Trigonal FeNiTi2O6 from first principles

The starting structure is that of MnNiTi2O6 (R3), with Ni replaced by Fe, and Mn replaced by Ni.

Method
VASP relaxed the atoms and the lattice in PBE+U, with PBE PAW potentials (O, Ti_pv, Fe_pv, Ni_pv), a 520 eV cutoff, Gaussian smearing of 0.05 eV, U = 5.3 eV on Fe d, U = 6.2 eV on Ni d and 5×5×5 k-points along the computed cell's own vectors. r2SCAN was run once at that geometry, with no U, from the same starting spins. The spins are collinear and spin–orbit coupling is left out, so no moment has an orbital part. An atom's moment is the part within a sphere round it, so the atoms' moments needn't add up to the cell's. In a test, such moments on V to Ni lay typically 0.2 to 0.4 μB from measured ordered moments. In a test, a search of spin orders like the one below ended with antiparallel spins for three in four known antiferromagnets, and with parallel ones for seven in eight ferromagnets.

Computing times, on virtual CPUs of a shared server
Method | k-points | Work | Runs | Total CPU time
PBE+U (VASP) | 5×5×5 | 1 cell of 20 atoms, relaxed | 7 | 2.4 h
r2SCAN (VASP) | 5×5×5 | 1 cell of 20 atoms, fixed geometry | 1 | 94 min
A total includes any relaxation, mostly from another method's geometry, and further runs for band edges, spin states, other properties or references, whose cells and meshes can differ.

The PBE+U formation energy is against the pure elements, each relaxed by the same method but with no U on Fe or Ni. It includes the fitted corrections of Wang et al. (2021) that the Materials Project uses: −0.687 eV for each O, −2.256 eV for each Fe and −2.541 eV for each Ni. In a test on known compounds, such values lay typically 0.05 eV per atom from measured enthalpies, and over 0.18 in one case of ten. It doesn't show whether the crystal is stable against other compounds.

Structure
The crystal is trigonal (R3). Its 20-atom cell in extended XYZ format, in Å:
20
Lattice="-5.1226 0 0 2.5613 4.4363 0 0 -2.9575 -9.3521" pbc="T T T"
O -1.596 3.026 -1.235
O 0.738 1.541 -1.235
O -1.704 -0.131 -1.235
O -3.569 -0.125 -3.466
O -0.668 1.408 -3.466
O 1.676 3.153 -3.466
O 0.965 1.548 -5.911
O -1.823 0.062 -5.911
O -4.265 -1.61 -5.911
O -1.008 -1.604 -8.142
O -3.23 -0.071 -8.142
O -0.885 1.675 -8.142
Ti -2.561 1.479 -7.304
Ti -2.561 -1.479 -6.691
Ti 0 2.958 -2.628
Ti 0 0 -2.015
Fe -2.561 1.479 -4.375
Fe 0 0 -9.051
Ni -2.561 1.479 -0.249
Ni 0 0 -4.925

Spin moments in μB, in the same order of atoms:
PBE+U: −0.03 −0.03 −0.03 0.03 0.03 0.03 0.03 0.03 0.03 −0.03 −0.03 −0.03 −0.06 0.05 0.06 −0.05 3.73 −3.73 −1.78 1.78
r2SCAN: −0.06 −0.06 −0.06 0.07 0.07 0.07 0.06 0.06 0.06 −0.07 −0.07 −0.07 −0.03 0.06 0.03 −0.06 3.68 −3.68 −1.66 1.66

Results
Net spin moment of the 20-atom cell: PBE+U gives 0.00 μB, r2SCAN gives 0.00 μB
Formation energy: PBE+U gives −2.665 eV/atom
Volume: PBE+U gives 10.63 Å³ per atom

In PBE+U the state given has antiparallel spins that cancel, and a gap at the computed k-points. Its spins started with sizes of 5 μB on Fe and 3 μB on Ni. The cell was doubled to hold this order. The crystal was first relaxed from a start with parallel spins, and two other patterns of signs were then tried at that geometry. The lower lay 2 meV per atom of Fe or Ni below the first state, so it was relaxed in its turn and is the one given. The first had parallel spins, with a net moment of 12.00 μB for this cell. So small a difference leaves the true order open. The relaxation kept the symmetry of the atoms and their starting spins. Any distortions of under 0.02 Å were then averaged out.